HfPtSe4 (P2/m)

This crystal was derived from HfPtTe4 (P2/m; itself made from PtSe2 by substitution) by replacing Te by Se.

The geometry is from PBE+D3(BJ) (our DFT code, 420 eV cutoff) under symmetry constraints. Single-point runs followed with the hybrid HSE06 (our DFT code) and r2SCAN+rVV10 (VASP).

Computing times, on virtual CPUs of a shared Intel Xeon (Granite Rapids) server
Method | k-points | One run
PBE+D3(BJ) (our DFT code) | 7×10×6 | 4.3 min on 1 CPU
r2SCAN+rVV10 (VASP) | 7×10×6 | not given
HSE06 (our DFT code) | 4×6×3 | 3.1 min on 2 CPUs
One run is the wall time to compute the 6-atom cell from scratch, at fixed geometry with those k-points, plus any analysis of its bands, orbitals and charges, which differs between methods.

A machine-learned potential finds that this structure, once disturbed, distorts and gains at least 13 meV per atom. Spin-orbit coupling is left out of the properties listed below, though the crystal holds Pt.

Property | Method and value
Band gap (eV) | PBE+D3(BJ) gives 0.07, HSE06 gives 0.52, r2SCAN+rVV10 gives 0.23
Formation energy (eV/atom) | PBE+D3(BJ) gives −0.758
Volume per atom (Å³) | PBE+D3(BJ) gives 22.45
Highest TO phonon at Γ (cm⁻¹) | PBE+D3(BJ) gives 223

At 0 K, PBE+D3(BJ) finds it unstable, with imaginary vibration at the zone centre (down to 85i cm⁻¹).

The crystal is monoclinic (P2/m). Its primitive cell in extended XYZ format, in Å:
6
Lattice="5.8946 0 0.1059 0 3.7408 0 0.1216 0 6.111" pbc="T T T"
Se 1.598 1.87 5.218
Se 4.373 0 4.227
Se 1.643 0 1.99
Se 4.418 1.87 0.999
Hf 0.061 1.87 3.056
Pt 0 0 0

Hf has 6 Se at 2.65 to 2.67 Å; Pt has 6 Se at 2.54 to 2.58 Å.